Relaxed structures: Sn3Si11

In Sn3Si11, every Sn atom was replaced by Ge or Pb. Each began in the structure of Sn3Si11, and the atoms and the lattice relaxed within its symmetry.

Sn3Si11 (I-4m2), relaxed in PBEsol:
{"group": "I-4m2", "cell": {"a": 3.997, "c": 39.853}, "sites": [["Si", "2b", 0, 0, 0.5], ["Si", "4e", 0, 0, 0.0657], ["Si", "4e", 0, 0, 0.2101], ["Si", "4f", 0, 0.5, 0.0982], ["Si", "4f", 0, 0.5, 0.5328], ["Si", "4f", 0, 0.5, 0.6779], ["Sn", "2c", 0, 0.5, 0.25], ["Sn", "4e", 0, 0, 0.362]]}

Ge3Si11 (I-4m2), relaxed in PBEsol:
{"group": "I-4m2", "cell": {"a": 3.875, "c": 38.322}, "sites": [["Ge", "2c", 0, 0.5, 0.25], ["Ge", "4e", 0, 0, 0.358], ["Si", "2b", 0, 0, 0.5], ["Si", "4e", 0, 0, 0.0704], ["Si", "4e", 0, 0, 0.2134], ["Si", "4f", 0, 0.5, 0.1055], ["Si", "4f", 0, 0.5, 0.5352], ["Si", "4f", 0, 0.5, 0.6786]]}

Pb3Si11 (I-4m2), relaxed in PBEsol:
{"group": "I-4m2", "cell": {"a": 4.013, "c": 40.842}, "sites": [["Pb", "2c", 0, 0.5, 0.25], ["Pb", "4e", 0, 0, 0.364], ["Si", "2b", 0, 0, 0.5], ["Si", "4e", 0, 0, 0.0637], ["Si", "4e", 0, 0, 0.2082], ["Si", "4f", 0, 0.5, 0.095], ["Si", "4f", 0, 0.5, 0.5318], ["Si", "4f", 0, 0.5, 0.6776]]}

Ge3Si11 (I-4m2), held on the lattice of Sn3Si11, relaxed in r2SCAN:
{"group": "I-4m2", "cell": {"a": 4.007, "c": 40.011}, "sites": [["Ge", "2c", 0, 0.5, 0.25], ["Ge", "4e", 0, 0, 0.358], ["Si", "2b", 0, 0, 0.5], ["Si", "4e", 0, 0, 0.0704], ["Si", "4e", 0, 0, 0.2134], ["Si", "4f", 0, 0.5, 0.1055], ["Si", "4f", 0, 0.5, 0.5352], ["Si", "4f", 0, 0.5, 0.6785]]}

Ge3Si11 (I-4m2), held on the lattice of Sn3Si11, relaxed in PBEsol:
{"group": "I-4m2", "cell": {"a": 3.997, "c": 39.853}, "sites": [["Ge", "2c", 0, 0.5, 0.25], ["Ge", "4e", 0, 0, 0.3581], ["Si", "2b", 0, 0, 0.5], ["Si", "4e", 0, 0, 0.0703], ["Si", "4e", 0, 0, 0.2134], ["Si", "4f", 0, 0.5, 0.1053], ["Si", "4f", 0, 0.5, 0.5351], ["Si", "4f", 0, 0.5, 0.6785]]}
